Relaxed structures: Hf3Co2Cu

In Hf3Co2Cu, every Co atom was replaced by Ni, Rh or Ir. Each began in the structure of Hf3Co2Cu, and the atoms and the lattice relaxed within its symmetry.

Hf3Co2Cu (P4/mmm), relaxed in optB86b-vdW (VASP):
{"group": "P4/mmm", "cell": {"a": 3.156, "c": 9.433}, "sites": [["Co", "2h", 0.5, 0.5, 0.1623], ["Cu", "1d", 0.5, 0.5, 0.5], ["Hf", "1a", 0, 0, 0], ["Hf", "2g", 0, 0, 0.3246]]}

Hf3Co2Cu (P4/mmm), relaxed in MS-PBEl (VASP):
{"group": "P4/mmm", "cell": {"a": 3.15, "c": 9.437}, "sites": [["Co", "2h", 0.5, 0.5, 0.1615], ["Cu", "1d", 0.5, 0.5, 0.5], ["Hf", "1a", 0, 0, 0], ["Hf", "2g", 0, 0, 0.3252]]}

Hf3Co2Cu (P4/mmm), relaxed in HSE06 (our DFT code):
{"group": "P4/mmm", "cell": {"a": 3.164, "c": 9.515}, "sites": [["Co", "2h", 0.5, 0.5, 0.1584], ["Cu", "1d", 0.5, 0.5, 0.5], ["Hf", "1a", 0, 0, 0], ["Hf", "2g", 0, 0, 0.3258]]}

Hf3Ni2Cu (P4/mmm), unstable to distortion according to a learned potential, relaxed in PBEsol (our DFT code):
{"group": "P4/mmm", "cell": {"a": 3.162, "c": 9.451}, "sites": [["Cu", "1d", 0.5, 0.5, 0.5], ["Hf", "1a", 0, 0, 0], ["Hf", "2g", 0, 0, 0.3274], ["Ni", "2h", 0.5, 0.5, 0.1651]]}

Hf3Ni2Cu (P4/mmm), unstable to distortion according to a learned potential, relaxed in optB86b-vdW (VASP):
{"group": "P4/mmm", "cell": {"a": 3.176, "c": 9.498}, "sites": [["Cu", "1d", 0.5, 0.5, 0.5], ["Hf", "1a", 0, 0, 0], ["Hf", "2g", 0, 0, 0.3272], ["Ni", "2h", 0.5, 0.5, 0.1649]]}

Hf3Ni2Cu (P4/mmm), unstable to distortion according to a learned potential, relaxed in MS-PBEl (VASP):
{"group": "P4/mmm", "cell": {"a": 3.179, "c": 9.434}, "sites": [["Cu", "1d", 0.5, 0.5, 0.5], ["Hf", "1a", 0, 0, 0], ["Hf", "2g", 0, 0, 0.3272], ["Ni", "2h", 0.5, 0.5, 0.1652]]}

Hf3Ni2Cu (P4/mmm), unstable to distortion according to a learned potential, relaxed in HSE06 (our DFT code):
{"group": "P4/mmm", "cell": {"a": 3.189, "c": 9.613}, "sites": [["Cu", "1d", 0.5, 0.5, 0.5], ["Hf", "1a", 0, 0, 0], ["Hf", "2g", 0, 0, 0.3274], ["Ni", "2h", 0.5, 0.5, 0.1666]]}

Hf3Rh2Cu (P4/mmm), relaxed in PBEsol (our DFT code):
{"group": "P4/mmm", "cell": {"a": 3.25, "c": 9.496}, "sites": [["Cu", "1d", 0.5, 0.5, 0.5], ["Hf", "1a", 0, 0, 0], ["Hf", "2g", 0, 0, 0.3341], ["Rh", "2h", 0.5, 0.5, 0.167]]}

Hf3Rh2Cu (P4/mmm), relaxed in optB86b-vdW (VASP):
{"group": "P4/mmm", "cell": {"a": 3.263, "c": 9.537}, "sites": [["Cu", "1d", 0.5, 0.5, 0.5], ["Hf", "1a", 0, 0, 0], ["Hf", "2g", 0, 0, 0.3338], ["Rh", "2h", 0.5, 0.5, 0.1669]]}

Hf3Rh2Cu (P4/mmm), relaxed in MS-PBEl (VASP):
{"group": "P4/mmm", "cell": {"a": 3.255, "c": 9.545}, "sites": [["Cu", "1d", 0.5, 0.5, 0.5], ["Hf", "1a", 0, 0, 0], ["Hf", "2g", 0, 0, 0.334], ["Rh", "2h", 0.5, 0.5, 0.1663]]}

Hf3Rh2Cu (P4/mmm), relaxed in HSE06 (our DFT code):
{"group": "P4/mmm", "cell": {"a": 3.27, "c": 9.637}, "sites": [["Cu", "1d", 0.5, 0.5, 0.5], ["Hf", "1a", 0, 0, 0], ["Hf", "2g", 0, 0, 0.3334], ["Rh", "2h", 0.5, 0.5, 0.1637]]}

Hf3Ir2Cu (P4/mmm), unstable to distortion according to a learned potential, relaxed in PBEsol (our DFT code):
{"group": "P4/mmm", "cell": {"a": 3.27, "c": 9.453}, "sites": [["Cu", "1d", 0.5, 0.5, 0.5], ["Hf", "1a", 0, 0, 0], ["Hf", "2g", 0, 0, 0.3344], ["Ir", "2h", 0.5, 0.5, 0.1678]]}

Hf3Ir2Cu (P4/mmm), unstable to distortion according to a learned potential, relaxed in optB86b-vdW (VASP):
{"group": "P4/mmm", "cell": {"a": 3.285, "c": 9.502}, "sites": [["Cu", "1d", 0.5, 0.5, 0.5], ["Hf", "1a", 0, 0, 0], ["Hf", "2g", 0, 0, 0.3344], ["Ir", "2h", 0.5, 0.5, 0.1677]]}

Hf3Ir2Cu (P4/mmm), unstable to distortion according to a learned potential, relaxed in MS-PBEl (VASP):
{"group": "P4/mmm", "cell": {"a": 3.27, "c": 9.487}, "sites": [["Cu", "1d", 0.5, 0.5, 0.5], ["Hf", "1a", 0, 0, 0], ["Hf", "2g", 0, 0, 0.3337], ["Ir", "2h", 0.5, 0.5, 0.1671]]}

Hf3Ir2Cu (P4/mmm), unstable to distortion according to a learned potential, relaxed in HSE06 (our DFT code):
{"group": "P4/mmm", "cell": {"a": 3.288, "c": 9.596}, "sites": [["Cu", "1d", 0.5, 0.5, 0.5], ["Hf", "1a", 0, 0, 0], ["Hf", "2g", 0, 0, 0.3334], ["Ir", "2h", 0.5, 0.5, 0.1649]]}

Hf3Rh2Cu (P4/mmm), held on the lattice of Hf3Co2Cu, relaxed in r2SCAN (our DFT code):
{"group": "P4/mmm", "cell": {"a": 3.157, "c": 9.49}, "sites": [["Cu", "1d", 0.5, 0.5, 0.5], ["Hf", "1a", 0, 0, 0], ["Hf", "2g", 0, 0, 0.3362], ["Rh", "2h", 0.5, 0.5, 0.1672]]}

Hf3Rh2Cu (P4/mmm), held on the lattice of Hf3Co2Cu, relaxed in PBEsol (our DFT code):
{"group": "P4/mmm", "cell": {"a": 3.143, "c": 9.395}, "sites": [["Cu", "1d", 0.5, 0.5, 0.5], ["Hf", "1a", 0, 0, 0], ["Hf", "2g", 0, 0, 0.3361], ["Rh", "2h", 0.5, 0.5, 0.1675]]}

Hf3Rh2Cu (P4/mmm), held on the lattice of Hf3Co2Cu, relaxed in optB86b-vdW (VASP):
{"group": "P4/mmm", "cell": {"a": 3.156, "c": 9.434}, "sites": [["Cu", "1d", 0.5, 0.5, 0.5], ["Hf", "1a", 0, 0, 0], ["Hf", "2g", 0, 0, 0.3358], ["Rh", "2h", 0.5, 0.5, 0.1674]]}

Hf3Rh2Cu (P4/mmm), held on the lattice of Hf3Co2Cu, relaxed in MS-PBEl (VASP):
{"group": "P4/mmm", "cell": {"a": 3.149, "c": 9.437}, "sites": [["Cu", "1d", 0.5, 0.5, 0.5], ["Hf", "1a", 0, 0, 0], ["Hf", "2g", 0, 0, 0.336], ["Rh", "2h", 0.5, 0.5, 0.1671]]}

Hf3Rh2Cu (P4/mmm), held on the lattice of Hf3Co2Cu, relaxed in HSE06 (our DFT code):
{"group": "P4/mmm", "cell": {"a": 3.165, "c": 9.512}, "sites": [["Cu", "1d", 0.5, 0.5, 0.5], ["Hf", "1a", 0, 0, 0], ["Hf", "2g", 0, 0, 0.3355], ["Rh", "2h", 0.5, 0.5, 0.1646]]}
